Computed properties of Zr3PtRh2Zn3 (P-62m)

This crystal was modelled from Zr3PtNi2Zn3 (P-62m) by replacing Ni by Rh.

How was it computed?
We optimised the atoms and lattice with plane-wave PBEsol in our DFT code, keeping the symmetry. For comparison we relaxed it with the machine-learned potential PET-OMat-S.

Computing times, on virtual CPUs of a shared AMD EPYC server
Method | k-points | One run
PBEsol (our DFT code) | 5×5×9 | 34 s on 1 CPU
r2SCAN (our DFT code) | 5×5×9 | 38 s on 1 CPU
TM (VASP) | 5×5×9 | not given
HSE06 (our DFT code) | 5×5×9 | 1.7 min on 6 CPUs
PET-OMat-S | n/a | under 1 s on 1 CPU
PBEsol+DMFT (w2dynamics) | 12×6×6 | not given
One run is the wall time to compute the 9-atom cell from scratch, at fixed geometry with those k-points, plus any analysis of its bands, orbitals and charges, which differs between methods. DMFT's k-points and times are for primitive cells, which can have fewer atoms, and one run covers its bands and all the iterations of its loop.

The resistivity is only the part that phonons cause in a perfect, ordered crystal, by the Boltzmann equation with harmonic phonons and no thermal expansion. In tests, half of 74 compounds measured 1.1 to 2 times r2SCAN's value, or 1.2 to 2.1 times PBEsol's, in part from their defects. A quarter measured more, carbides often several times as much, and a few about a third less than was computed. Spin-orbit coupling is left out, and can matter with Pt: in tests with Ta, W, Re, Ir and Pt, leaving it out put the resistivity 4 to 36% low. With a mean free path under about 3 nm a real metal's resistivity begins to saturate. That is left out, and may be why PBEsol puts titanium's and vanadium's about 25% high. The mean over directions is the inverse of the mean conductivity, and is near a polycrystal's value.

Where are the atoms?
The crystal is hexagonal, P-62m (No. 189), with a = 7.095 Å, c = 3.427 Å. Its sites are Rh 2d (1/3, 2/3, 1/2); Zn 3g (0, 0.7317, 1/2); Zr 3f (0, 0.4025, 0); Pt 1a (0, 0, 0).

What does the calculation predict?
Formation energy (eV/atom): PBEsol gives −0.691, PET-OMat-S gives −0.697
Volume per atom (Å³): PBEsol gives 16.60, PET-OMat-S gives 17.30
Resistivity from phonons at 300 K (mean over directions), in μΩ cm: PBEsol gives 75.9
Bulk modulus (GPa): PBEsol gives 160, PET-OMat-S gives 139

It has no band gap in PBEsol. It has none in HSE06 either. Dynamical mean-field theory (PBEsol+DMFT in w2dynamics; U = 4.5 eV and J = 0.67 eV on Rh d) describes the paramagnet at 600 K. Such results depend on U and J. The paramagnet is a Fermi liquid. It has a mass enhancement of 1.0 and no large unscreened d moment.

What is known of its stability?
At 0 K, PBEsol finds no imaginary vibration in a supercell of 144 atoms.